Relaxed structures: SrYAgSe3

One point defect at a time was put into SrYAgSe3: Sr vacancy; Ag-on-Sr antisite; Y vacancy. The perfect cell has 24 atoms. Its lattice was held, and the atoms relaxed.

SrYAgSe3 (P21/m), relaxed in r2SCAN:
{"group": "P2_1/m", "cell": {"a": 8.468, "b": 4.168, "c": 9.285, "beta": 104.33}, "sites": [["Ag", "2e", 0.0891, 0.75, 0.0841], ["Se", "2e", 0.0992, 0.75, 0.3707], ["Se", "2e", 0.2583, 0.25, 0.0158], ["Se", "2e", 0.438, 0.25, 0.6553], ["Sr", "2e", 0.1983, 0.75, 0.7421], ["Y", "2e", 0.3243, 0.25, 0.3344]]}

SrYAgSe3 (P21/m), relaxed in r2SCAN+rVV10:
{"group": "P2_1/m", "cell": {"a": 8.379, "b": 4.149, "c": 9.248, "beta": 104.4}, "sites": [["Ag", "2e", 0.0894, 0.75, 0.0847], ["Se", "2e", 0.0963, 0.75, 0.3712], ["Se", "2e", 0.2615, 0.25, 0.0165], ["Se", "2e", 0.438, 0.25, 0.6559], ["Sr", "2e", 0.2001, 0.75, 0.744], ["Y", "2e", 0.3231, 0.25, 0.335]]}

A neutral Sr vacancy in SrYAgSe3 (P21/m), 24-atom cell, relaxed in r2SCAN:
23
Lattice="0 -8.3352 0 8.4682 0 0.0022 -2.2998 4.1676 8.9959" pbc="T T T"
Se 2.129 -7.172 0.217
Se 2.129 -3.247 0.217
Ag 0.795 -1.042 0.595
Ag 0.509 -5.209 0.809
Sr 6.197 -3.125 2.402
Sr 6.197 1.041 2.402
Se 3.931 -1.042 3.006
Se 3.949 -5.209 3.078
Y 1.949 -3.144 3.118
Y 1.949 1.06 3.118
Se -0.013 -1.042 3.248
Se -0.052 -5.209 3.358
Se 6.093 -3.1 5.624
Se 6.093 1.016 5.624
Se 2.182 -3.118 5.935
Y 4.137 -1.042 5.91
Se 2.182 1.034 5.935
Y 4.148 -5.209 5.986
Sr -0.086 -1.042 6.534
Ag 5.679 -3.136 8.213
Ag 5.679 1.052 8.213
Se 4.109 -1.042 8.859
Se 4.166 3.126 8.875

A neutral Sr vacancy in SrYAgSe3 (P21/m), 24-atom cell, relaxed in PBEsol:
23
Lattice="0 -8.2222 0 8.3056 0 -0.0026 -2.2607 4.1111 8.896" pbc="T T T"
Se 2.084 -7.096 0.21
Se 2.084 -3.182 0.21
Ag 0.718 -1.028 0.683
Ag 0.498 -5.139 0.852
Sr 6.084 -3.085 2.329
Sr 6.084 1.03 2.329
Se 3.881 -5.139 3.017
Se 3.866 -1.028 2.958
Y 1.899 -3.099 3.079
Y 1.899 1.043 3.079
Se -0.052 -1.028 3.254
Se -0.08 -5.139 3.367
Se 6.019 -3.064 5.531
Se 6.019 1.008 5.531
Y 4.075 -1.028 5.836
Y 4.095 -5.139 5.901
Se 2.131 -3.087 5.881
Se 2.131 1.031 5.881
Sr -0.081 -1.028 6.509
Ag 5.572 -3.081 8.079
Ag 5.572 1.026 8.079
Se 4.006 -1.028 8.738
Se 4.069 3.083 8.758

A neutral Sr vacancy in SrYAgSe3 (P21/m), 24-atom cell, relaxed in r2SCAN+rVV10:
23
Lattice="0 -8.2973 0 8.3786 0 -0.0105 -2.289 4.1487 8.9601" pbc="T T T"
Se 2.138 -7.142 0.214
Se 2.138 -3.23 0.214
Ag 0.794 -1.037 0.6
Ag 0.511 -5.186 0.811
Sr 6.114 -3.111 2.355
Sr 6.114 1.036 2.355
Se 3.884 -1.037 2.988
Se 3.903 -5.186 3.054
Y 1.911 -3.129 3.106
Y 1.911 1.055 3.106
Se -0.042 -1.037 3.234
Se -0.082 -5.186 3.349
Se 6.048 -3.091 5.587
Se 6.048 1.016 5.587
Se 2.14 -3.112 5.918
Y 4.093 -1.037 5.88
Se 2.14 1.038 5.918
Y 4.108 -5.186 5.952
Sr -0.088 -1.037 6.527
Ag 5.608 -3.121 8.166
Ag 5.608 1.047 8.166
Se 4.028 -1.037 8.807
Se 4.084 3.111 8.827

A neutral Ag-on-Sr antisite in SrYAgSe3 (P21/m), 24-atom cell, relaxed in r2SCAN:
24
Lattice="0 -8.3352 0 8.4682 0 0.0022 -2.2998 4.1676 8.9959" pbc="T T T"
Se 2.18 -7.222 0.112
Se 2.18 -3.197 0.112
Ag 0.769 -1.042 0.559
Ag 0.506 -5.209 0.701
Sr 6.132 -3.126 2.364
Sr 6.132 1.042 2.364
Se 3.899 -5.209 3.048
Y 1.893 -3.156 3.04
Se 3.851 -1.042 3.044
Y 1.893 1.072 3.04
Se -0.065 -1.042 3.176
Se -0.084 -5.209 3.252
Se 6.044 -3.082 5.605
Se 6.044 0.998 5.605
Y 4.167 -5.209 5.923
Se 2.093 -3.166 5.905
Y 4.084 -1.042 5.944
Se 2.093 1.082 5.905
Sr -0.169 -1.042 6.468
Ag 1.175 3.126 7.732
Ag 5.588 -3.159 8.205
Ag 5.588 1.075 8.205
Se 4.038 -1.042 8.838
Se 3.987 3.126 8.828

A neutral Ag-on-Sr antisite in SrYAgSe3 (P21/m), 24-atom cell, relaxed in PBEsol:
24
Lattice="0 -8.2222 0 8.3056 0 -0.0026 -2.2607 4.1111 8.896" pbc="T T T"
Se 2.135 -7.174 0.098
Se 2.135 -3.104 0.098
Ag 0.514 -5.139 0.741
Ag 0.655 -1.028 0.661
Sr 6.014 -3.084 2.298
Sr 6.014 1.029 2.298
Se 3.825 -5.139 2.99
Y 1.842 -3.108 3
Se 3.783 -1.028 2.996
Y 1.842 1.053 3
Se -0.116 -5.139 3.247
Se -0.109 -1.028 3.201
Se 5.962 -3.048 5.51
Se 5.962 0.993 5.51
Y 4.096 -5.139 5.848
Se 2.036 -3.129 5.85
Se 2.036 1.074 5.85
Y 4.021 -1.028 5.867
Sr -0.172 -1.028 6.447
Ag 1.211 3.083 7.628
Ag 5.497 -3.097 8.067
Ag 5.497 1.041 8.067
Se 3.951 -1.028 8.726
Se 3.91 3.083 8.723

A neutral Ag-on-Sr antisite in SrYAgSe3 (P21/m), 24-atom cell, relaxed in r2SCAN+rVV10:
24
Lattice="0 -8.2973 0 8.3786 0 -0.0105 -2.289 4.1487 8.9601" pbc="T T T"
Se 2.186 -7.178 0.114
Se 2.186 -3.194 0.114
Ag 0.776 -1.037 0.554
Ag 0.494 -5.186 0.713
Sr 6.049 -3.111 2.32
Sr 6.049 1.037 2.32
Se 3.853 -5.186 3.028
Y 1.855 -3.142 3.029
Se 3.806 -1.037 3.023
Y 1.855 1.068 3.029
Se -0.09 -1.037 3.159
Se -0.117 -5.186 3.254
Se 6.004 -3.074 5.57
Se 6.004 1 5.57
Y 4.128 -5.186 5.893
Se 2.057 -3.156 5.883
Y 4.046 -1.037 5.909
Se 2.057 1.082 5.883
Sr -0.163 -1.037 6.464
Ag 1.126 3.111 7.683
Ag 5.52 -3.141 8.156
Ag 5.52 1.067 8.156
Se 3.952 -1.037 8.788
Se 3.92 3.111 8.784

A neutral Y vacancy in SrYAgSe3 (P21/m), 24-atom cell, relaxed in r2SCAN:
23
Lattice="0 -8.3352 0 8.4682 0 0.0022 -2.2998 4.1676 8.9959" pbc="T T T"
Se 6.419 -1.042 0.109
Se 2.052 -7.283 0.198
Se 2.052 -3.136 0.198
Ag 0.475 -5.209 0.627
Ag 0.567 -1.042 0.702
Sr 6.225 -3.135 2.519
Sr 6.225 1.052 2.519
Se 3.956 -5.209 2.926
Se 3.965 -1.042 3.043
Y 2.027 -3.152 3.133
Y 2.027 1.069 3.133
Se 0.009 -5.209 3.31
Se 0.035 -1.042 3.302
Se 6.279 -3.02 5.682
Se 6.279 0.936 5.682
Se 2.216 -3.091 5.922
Y 4.189 -1.042 5.915
Se 2.216 1.007 5.922
Sr -0.006 -5.209 6.525
Sr 0.034 -1.042 6.609
Ag 5.4 -3.232 8.088
Ag 5.4 1.148 8.088
Se 4.066 -1.042 8.849

A neutral Y vacancy in SrYAgSe3 (P21/m), 24-atom cell, relaxed in PBEsol:
23
Lattice="0 -8.2222 0 8.3056 0 -0.0026 -2.2607 4.1111 8.896" pbc="T T T"
Se 6.305 -1.028 0.003
Se 2.041 -7.185 0.205
Se 2.041 -3.092 0.205
Ag 0.484 -5.139 0.703
Ag 0.556 -1.028 0.752
Sr 6.086 -3.087 2.405
Sr 6.086 1.031 2.405
Se 3.872 -5.139 2.918
Se 3.877 -1.028 2.987
Y 1.952 -3.107 3.105
Y 1.952 1.052 3.105
Se -0.048 -5.139 3.303
Se -0.029 -1.028 3.297
Se 6.161 -2.994 5.576
Se 6.161 0.939 5.576
Y 4.117 -1.028 5.842
Se 2.174 -3.066 5.874
Se 2.174 1.011 5.874
Sr -0.032 -5.139 6.486
Sr 0.02 -1.028 6.56
Ag 5.376 -3.146 8
Ag 5.376 1.09 8
Se 3.974 -1.028 8.738

A neutral Y vacancy in SrYAgSe3 (P21/m), 24-atom cell, relaxed in r2SCAN+rVV10:
23
Lattice="0 -8.2973 0 8.3786 0 -0.0105 -2.289 4.1487 8.9601" pbc="T T T"
Se 6.296 -1.037 0.048
Se 2.054 -7.255 0.205
Se 2.054 -3.117 0.205
Ag 0.47 -5.186 0.63
Ag 0.54 -1.037 0.705
Sr 6.147 -3.119 2.458
Sr 6.147 1.044 2.458
Se 3.918 -5.186 2.941
Se 3.918 -1.037 3.015
Y 1.988 -3.137 3.125
Y 1.988 1.063 3.125
Se -0.019 -5.186 3.302
Se 0.004 -1.037 3.301
Se 6.225 -3.016 5.637
Se 6.225 0.941 5.637
Se 2.209 -3.094 5.91
Y 4.155 -1.037 5.875
Se 2.209 1.02 5.91
Sr -0.003 -5.186 6.53
Sr 0.047 -1.037 6.61
Ag 5.327 -3.218 8.033
Ag 5.327 1.143 8.033
Se 3.982 -1.037 8.797
